Trigonal Pb3Hg2SeTe4 from first principles

This crystal was derived from Pb3Cd2SeTe4 (R-3m; itself made from PbTe by substitution) by replacing Cd by Hg.

r2SCAN: meta-GGA DFT (our DFT code), gave the structure
PBEsol0: hybrid DFT (our DFT code), relaxed for itself
PBEsol: plane-wave DFT (our DFT code), relaxed for itself
MACE-MPA-0: machine-learned potential, relaxed for itself

Computing times, on virtual CPUs of a shared AMD EPYC server
Method | k-points | One run
r2SCAN (our DFT code) | 7×7×7 | 2.1 min on 1 CPU
PBEsol (our DFT code) | 7×7×7 | 86 s on 1 CPU
TM (VASP) | 7×7×7 | not given
SCAN (VASP) | 7×7×7 | not given
PBEsol0 (our DFT code) | 4×4×4 | 70 s on 4 CPUs
MACE-MPA-0 | n/a | under 1 s on 1 CPU
One run is the wall time to compute the 10-atom cell from scratch, at fixed geometry with those k-points, plus any analysis of its bands, orbitals and charges, which differs between methods. Semilocal runs correct the energies, forces and stresses of PBEsol0 (our DFT code) for a coarse k-mesh, and a single run's time leaves them out.

A machine-learned potential finds that this structure, once disturbed, distorts and gains at least 44 meV per atom. Spin-orbit coupling is left out of the properties listed below, though the crystal holds Hg, Pb and Te. PBEsol0 is a global hybrid on PBEsol.

Property | Method and value
Band gap (eV) | r2SCAN gives 0.00, PBEsol0 gives 0.39, PBEsol gives 0.00
Formation energy (eV/atom) | r2SCAN gives −0.324, PBEsol gives −0.246, MACE-MPA-0 gives −0.278
Volume per atom (Å³) | r2SCAN gives 31.06, PBEsol0 gives 29.65, PBEsol gives 29.72, MACE-MPA-0 gives 31.69
Bulk modulus (GPa) | PBEsol gives 51
Shear modulus (GPa) | PBEsol gives 11
Debye temperature from elasticity (K) | PBEsol gives 122

It has no band gap in r2SCAN.

At 0 K, r2SCAN finds it unstable, with imaginary vibration at the zone centre (down to 49i cm⁻¹).

The crystal is trigonal (R-3m). Its primitive cell in POSCAR format:
Pb3Hg2SeTe4
1.0
2.2329 3.8675 0
-2.2329 3.8675 0
0 -2.5783 17.9823
Se Hg Te Pb
1 2 4 3
Direct
0 0 0
0.9006 0.9006 0.7019
0.0994 0.0994 0.2981
0.5985 0.5985 0.7956
0.2025 0.2025 0.6074
0.7975 0.7975 0.3926
0.4015 0.4015 0.2044
0.5 0.5 0.5
0.6984 0.6984 0.0952
0.3016 0.3016 0.9048

Hg has 6 Te at 3.08 to 3.09 Å.